Computed properties of CrTiS4 (Cmmm)

CrTiS4 was derived from CrMnS4 (Cmmm; itself made from MnO2 by substitution) by replacing Mn by Ti.

Method
PBE: plane-wave DFT (VASP), gave the structure
PET-OMat-S: machine-learned potential, relaxed for itself

Computing times, on virtual CPUs of a shared server
Method | k-points | One run
PBE (VASP) | 6×6×10 | 3.2 min on 2 CPUs
PET-OMat-S | n/a | under 1 s on 1 CPU
One run is the wall time to compute the 6-atom cell from scratch, at fixed geometry with those k-points, plus any analysis of its bands, orbitals and charges, which differs between methods.

The density of states is a broadened average over interpolated bands, and can be 20% or more from the value at the Fermi level itself. The formation energy's elemental references include the S8 molecule. Bulk CrTiS4 was computed with parallel spins. At its relaxed geometry under PBE, the lower of two antiparallel starts ends about 25 meV per magnetic atom higher, and no other order was tried.

Properties
Formation energy (eV/atom): PBE gives −0.799, PET-OMat-S gives −0.796
Spin moment per atom (μB): PBE gives 0.34
Volume per atom (Å³): PBE gives 18.62, PET-OMat-S gives 18.63
Density of states at E_F (states/eV per atom): PBE gives 0.42

It has no band gap in PBE, and the states at the Fermi level are mainly S p and Cr d.

Stability
At 0 K, PET-OMat-S finds it unstable against strain.

Structure
data_CrTiS4
_symmetry_space_group_name_H-M 'Cmmm'
_symmetry_Int_Tables_number 65
_cell_length_a 8.04
_cell_length_b 8.085
_cell_length_c 3.437
_cell_angle_alpha 90
_cell_angle_beta 90
_cell_angle_gamma 90
loop_
_atom_site_label
_atom_site_fract_x
_atom_site_fract_y
_atom_site_fract_z
S1 0.3082 0 0
S2 0 0.2032 0.5
Cr1 0 0.5 0.5
Ti1 0 0 0